Computed properties of Sc2SbAsS6 (Pm)

Sc2SbAsS6 was derived from ScSbS3 (P21/m) by replacing 50% of the Sb by As in an ordered pattern.

r2SCAN+D3(BJ): meta-GGA DFT (our DFT code), gave the structure
HSE06+D3(BJ): hybrid DFT (our DFT code), relaxed for itself
rVV10: plane-wave DFT (our DFT code), relaxed for itself

Computing times, on virtual CPUs of a shared AMD EPYC server
Method | k-points | One run
r2SCAN+D3(BJ) (our DFT code) | 4×7×3 | 68 s on 1 CPU
rVV10 (our DFT code) | 4×7×3 | 54 s on 1 CPU
OFR2 (VASP) | 4×7×3 | not given
GLLB-SC (GPAW) | 4×7×3 | not given
HSE03 (VASP) | 2×4×2 | not given
HSE06+D3(BJ) (our DFT code) | 3×4×2 | 1.7 min on 1 CPU
One run is the wall time to compute the 10-atom cell from scratch, at fixed geometry with those k-points, plus any analysis of its bands, orbitals and charges, which differs between methods. Semilocal runs correct the energies, forces and stresses of HSE06+D3(BJ) (our DFT code) for a coarse k-mesh, and a single run's time leaves them out.

Spin-orbit coupling is left out of the properties listed below, though the crystal holds Sb. The formation energy's elemental references include the S8 molecule. HSE06+D3(BJ) (our DFT code): In tests on layered crystals, this functional made a layer's own lattice about 1% too small, and put the layers about 3% too close. The HSE06+D3(BJ) k-mesh is coarse, which can put its gap about 0.05 eV off.

data_Sc2SbAsS6
_symmetry_space_group_name_H-M 'Pm'
_symmetry_Int_Tables_number 6
_cell_length_a 6.659
_cell_length_b 3.674
_cell_length_c 9.101
_cell_angle_alpha 90
_cell_angle_beta 90.5
_cell_angle_gamma 90
loop_
_atom_site_label
_atom_site_fract_x
_atom_site_fract_y
_atom_site_fract_z
S1 0.1097 0.5 0.671
S2 0.913 0 0.3313
S3 0.4012 0.5 0.3407
S4 0.5767 0 0.6717
S5 0.7813 0.5 0.9855
S6 0.2233 0 0.0073
Sc1 0.072 0.5 0.1744
Sc2 0.9316 0 0.8245
As1 0.4102 0.5 0.7936
Sb1 0.5809 0 0.2

Property | r2SCAN+D3(BJ) | HSE06+D3(BJ) | rVV10
Band gap (eV) | 0.72 | 1.01 | 0.68
Formation energy (eV/atom) | −1.257 | −1.284 | −1.170
Volume per atom (Å³) | 22.26 | 21.23 | 22.97
Bulk modulus (GPa) | 37 | 44 | 38

In r2SCAN+D3(BJ) the gap is indirect; the valence edge is mainly S p; the conduction edge is mainly Sc d and As p.

At 0 K, rVV10 finds no imaginary vibration at the zone centre. Its r2SCAN+D3(BJ) energy of mixing from ScSbS3 and ScAsS3 in the P21/m structure is +6 meV/atom.